Relaxed structures: TiTaC2

In TiTaC2, one Ta atom in 12 (site 3 of 3) was replaced by V, Zr or Hf. All runs used one cell of 48 atoms, in which the atoms and the lattice relaxed.

TiTaC2 (P4mm), relaxed in r2SCAN:
{"group": "P4mm", "cell": {"a": 3.116, "c": 13.182}, "sites": [["C", "1a", 0, 0, 0.168], ["C", "1a", 0, 0, 0.501], ["C", "1a", 0, 0, 0.8306], ["C", "1b", 0.5, 0.5, 0.0015], ["C", "1b", 0.5, 0.5, 0.3347], ["C", "1b", 0.5, 0.5, 0.6643], ["Ta", "1a", 0, 0, 0.0041], ["Ta", "1a", 0, 0, 0.3353], ["Ta", "1b", 0.5, 0.5, 0.8275], ["Ti", "1a", 0, 0, 0.6617], ["Ti", "1b", 0.5, 0.5, 0.1686], ["Ti", "1b", 0.5, 0.5, 0.5027]]}

TiTaC2 (P4mm), relaxed in PBEsol:
{"group": "P4mm", "cell": {"a": 3.097, "c": 13.098}, "sites": [["C", "1a", 0, 0, 0.0017], ["C", "1a", 0, 0, 0.3347], ["C", "1a", 0, 0, 0.664], ["C", "1b", 0.5, 0.5, 0.168], ["C", "1b", 0.5, 0.5, 0.5013], ["C", "1b", 0.5, 0.5, 0.8303], ["Ta", "1a", 0, 0, 0.8279], ["Ta", "1b", 0.5, 0.5, 0.0036], ["Ta", "1b", 0.5, 0.5, 0.3352], ["Ti", "1a", 0, 0, 0.1686], ["Ti", "1a", 0, 0, 0.5024], ["Ti", "1b", 0.5, 0.5, 0.6621]]}

V substituting for Ta (site 3 of 3) in TiTaC2 (P4mm), 1 in 12, relaxed in r2SCAN:
{"group": "I4mm", "cell": {"a": 6.215, "c": 26.29}, "sites": [["C", "2a", 0, 0, 0.0849], ["C", "2a", 0, 0, 0.2512], ["C", "2a", 0, 0, 0.4144], ["C", "2a", 0, 0, 0.5844], ["C", "2a", 0, 0, 0.7496], ["C", "2a", 0, 0, 0.9158], ["C", "4b", 0, 0.5, 0.0848], ["C", "4b", 0, 0.5, 0.2499], ["C", "4b", 0, 0.5, 0.4156], ["C", "8c", 0.2471, 0.2471, 0.3326], ["C", "8c", 0.2499, 0.2499, 0.9989], ["C", "8c", 0.25, 0.25, 0.6681], ["Ta", "2a", 0, 0, 0.497], ["Ta", "2a", 0, 0, 0.8323], ["Ta", "2a", 0, 0, 0.9973], ["Ta", "4b", 0, 0.5, 0.3323], ["Ta", "4b", 0, 0.5, 0.4977], ["Ta", "8c", 0.2499, 0.2499, 0.0864], ["Ti", "2a", 0, 0, 0.1701], ["Ti", "2a", 0, 0, 0.6697], ["Ti", "4b", 0, 0.5, 0.1694], ["Ti", "8c", 0.2481, 0.2481, 0.4147], ["Ti", "8c", 0.2484, 0.2484, 0.2495], ["V", "2a", 0, 0, 0.3324]]}

V substituting for Ta (site 3 of 3) in TiTaC2 (P4mm), 1 in 12, relaxed in PBEsol:
{"group": "I4mm", "cell": {"a": 6.176, "c": 26.118}, "sites": [["C", "2a", 0, 0, 0.085], ["C", "2a", 0, 0, 0.2513], ["C", "2a", 0, 0, 0.4142], ["C", "2a", 0, 0, 0.5844], ["C", "2a", 0, 0, 0.7495], ["C", "2a", 0, 0, 0.9158], ["C", "4b", 0, 0.5, 0.0849], ["C", "4b", 0, 0.5, 0.2497], ["C", "4b", 0, 0.5, 0.4156], ["C", "8c", 0.2464, 0.2464, 0.3326], ["C", "8c", 0.25, 0.25, 0.9989], ["C", "8c", 0.25, 0.25, 0.6683], ["Ta", "2a", 0, 0, 0.4972], ["Ta", "2a", 0, 0, 0.8323], ["Ta", "2a", 0, 0, 0.9977], ["Ta", "4b", 0, 0.5, 0.3324], ["Ta", "4b", 0, 0.5, 0.498], ["Ta", "8c", 0.2499, 0.2499, 0.0861], ["Ti", "2a", 0, 0, 0.1699], ["Ti", "2a", 0, 0, 0.6694], ["Ti", "4b", 0, 0.5, 0.1692], ["Ti", "8c", 0.2484, 0.2484, 0.4149], ["Ti", "8c", 0.2486, 0.2486, 0.2496], ["V", "2a", 0, 0, 0.3324]]}

Zr substituting for Ta (site 3 of 3) in TiTaC2 (P4mm), 1 in 12, relaxed in r2SCAN:
{"group": "I4mm", "cell": {"a": 6.248, "c": 26.432}, "sites": [["C", "2a", 0, 0, 0.0845], ["C", "2a", 0, 0, 0.2472], ["C", "2a", 0, 0, 0.4181], ["C", "2a", 0, 0, 0.585], ["C", "2a", 0, 0, 0.7492], ["C", "2a", 0, 0, 0.9163], ["C", "4b", 0, 0.5, 0.0847], ["C", "4b", 0, 0.5, 0.2491], ["C", "4b", 0, 0.5, 0.4163], ["C", "8c", 0.2455, 0.2455, 0.8328], ["C", "8c", 0.2498, 0.2498, 0.6676], ["C", "8c", 0.2499, 0.2499, 0.9995], ["Ta", "2a", 0, 0, 0.4988], ["Ta", "2a", 0, 0, 0.8322], ["Ta", "2a", 0, 0, 0.9981], ["Ta", "4b", 0, 0.5, 0.3324], ["Ta", "4b", 0, 0.5, 0.498], ["Ta", "8c", 0.25, 0.25, 0.5862], ["Ti", "2a", 0, 0, 0.1684], ["Ti", "2a", 0, 0, 0.6689], ["Ti", "4b", 0, 0.5, 0.169], ["Ti", "8c", 0.2495, 0.2495, 0.9161], ["Ti", "8c", 0.2498, 0.2498, 0.7482], ["Zr", "2a", 0, 0, 0.3324]]}

Zr substituting for Ta (site 3 of 3) in TiTaC2 (P4mm), 1 in 12, relaxed in PBEsol:
{"group": "I4mm", "cell": {"a": 6.209, "c": 26.258}, "sites": [["C", "2a", 0, 0, 0.0846], ["C", "2a", 0, 0, 0.2473], ["C", "2a", 0, 0, 0.4179], ["C", "2a", 0, 0, 0.5851], ["C", "2a", 0, 0, 0.7491], ["C", "2a", 0, 0, 0.9162], ["C", "4b", 0, 0.5, 0.0848], ["C", "4b", 0, 0.5, 0.249], ["C", "4b", 0, 0.5, 0.4163], ["C", "8c", 0.2458, 0.2458, 0.8328], ["C", "8c", 0.2498, 0.2498, 0.6677], ["C", "8c", 0.2499, 0.2499, 0.9994], ["Ta", "2a", 0, 0, 0.499], ["Ta", "2a", 0, 0, 0.8322], ["Ta", "2a", 0, 0, 0.9983], ["Ta", "4b", 0, 0.5, 0.3324], ["Ta", "4b", 0, 0.5, 0.4983], ["Ta", "8c", 0.25, 0.25, 0.586], ["Ti", "2a", 0, 0, 0.1681], ["Ti", "2a", 0, 0, 0.6688], ["Ti", "4b", 0, 0.5, 0.1688], ["Ti", "8c", 0.2496, 0.2496, 0.9161], ["Ti", "8c", 0.2498, 0.2498, 0.7484], ["Zr", "2a", 0, 0, 0.3324]]}

Hf substituting for Ta (site 3 of 3) in TiTaC2 (P4mm), 1 in 12, relaxed in r2SCAN:
{"group": "I4mm", "cell": {"a": 6.243, "c": 26.414}, "sites": [["C", "2a", 0, 0, 0.0846], ["C", "2a", 0, 0, 0.2479], ["C", "2a", 0, 0, 0.4175], ["C", "2a", 0, 0, 0.585], ["C", "2a", 0, 0, 0.7493], ["C", "2a", 0, 0, 0.9162], ["C", "4b", 0, 0.5, 0.0847], ["C", "4b", 0, 0.5, 0.2492], ["C", "4b", 0, 0.5, 0.4163], ["C", "8c", 0.2469, 0.2469, 0.8328], ["C", "8c", 0.2499, 0.2499, 0.6676], ["C", "8c", 0.2499, 0.2499, 0.9994], ["Hf", "2a", 0, 0, 0.3324], ["Ta", "2a", 0, 0, 0.4986], ["Ta", "2a", 0, 0, 0.8322], ["Ta", "2a", 0, 0, 0.9981], ["Ta", "4b", 0, 0.5, 0.3324], ["Ta", "4b", 0, 0.5, 0.498], ["Ta", "8c", 0.25, 0.25, 0.5862], ["Ti", "2a", 0, 0, 0.1685], ["Ti", "2a", 0, 0, 0.669], ["Ti", "4b", 0, 0.5, 0.1691], ["Ti", "8c", 0.2496, 0.2496, 0.916], ["Ti", "8c", 0.25, 0.25, 0.7483]]}

Hf substituting for Ta (site 3 of 3) in TiTaC2 (P4mm), 1 in 12, relaxed in PBEsol:
{"group": "I4mm", "cell": {"a": 6.204, "c": 26.243}, "sites": [["C", "2a", 0, 0, 0.0847], ["C", "2a", 0, 0, 0.2478], ["C", "2a", 0, 0, 0.4174], ["C", "2a", 0, 0, 0.5851], ["C", "2a", 0, 0, 0.7492], ["C", "2a", 0, 0, 0.9161], ["C", "4b", 0, 0.5, 0.0848], ["C", "4b", 0, 0.5, 0.2491], ["C", "4b", 0, 0.5, 0.4162], ["C", "8c", 0.247, 0.247, 0.8328], ["C", "8c", 0.2499, 0.2499, 0.6678], ["C", "8c", 0.2499, 0.2499, 0.9993], ["Hf", "2a", 0, 0, 0.3324], ["Ta", "2a", 0, 0, 0.4988], ["Ta", "2a", 0, 0, 0.8322], ["Ta", "2a", 0, 0, 0.9983], ["Ta", "4b", 0, 0.5, 0.3324], ["Ta", "4b", 0, 0.5, 0.4982], ["Ta", "8c", 0.25, 0.25, 0.586], ["Ti", "2a", 0, 0, 0.1683], ["Ti", "2a", 0, 0, 0.6688], ["Ti", "4b", 0, 0.5, 0.1688], ["Ti", "8c", 0.2497, 0.2497, 0.916], ["Ti", "8c", 0.2499, 0.2499, 0.7485]]}
